Relaxed structures: TiIrCo4

A uniaxial stress strained TiIrCo4 along [001]. Positive strain is tensile. The atoms and the rest of the lattice relaxed, so that the only stress is the imposed one.

TiIrCo4 (F-43m), -1.2% uniaxial strain along [001], spin-polarized, relaxed in PBEsol (VASP):
{"group": "I-4m2", "cell": {"a": 4.652, "c": 6.473}, "sites": [["Co", "8i", 0, 0.2493, 0.3751], ["Ir", "2d", 0, 0.5, 0.75], ["Ti", "2a", 0, 0, 0]]}

TiIrCo4 (F-43m), +1.2% uniaxial strain along [001], spin-polarized, relaxed in PBEsol (VASP):
{"group": "I-4m2", "cell": {"a": 4.615, "c": 6.631}, "sites": [["Co", "8i", 0, 0.2495, 0.3754], ["Ir", "2d", 0, 0.5, 0.75], ["Ti", "2a", 0, 0, 0]]}

TiIrCo4 (F-43m), +2.4% uniaxial strain along [001], spin-polarized, relaxed in PBEsol (VASP):
{"group": "I-4m2", "cell": {"a": 4.598, "c": 6.709}, "sites": [["Co", "8i", 0, 0.2496, 0.3754], ["Ir", "2d", 0, 0.5, 0.75], ["Ti", "2a", 0, 0, 0]]}

TiIrCo4 (F-43m), +2.4% uniaxial strain along [001], other dimensions held, spin-polarized, relaxed in PBEsol (VASP):
{"group": "I-4m2", "cell": {"a": 4.633, "c": 6.709}, "sites": [["Co", "8i", 0, 0.2495, 0.3754], ["Ir", "2d", 0, 0.5, 0.75], ["Ti", "2a", 0, 0, 0]]}
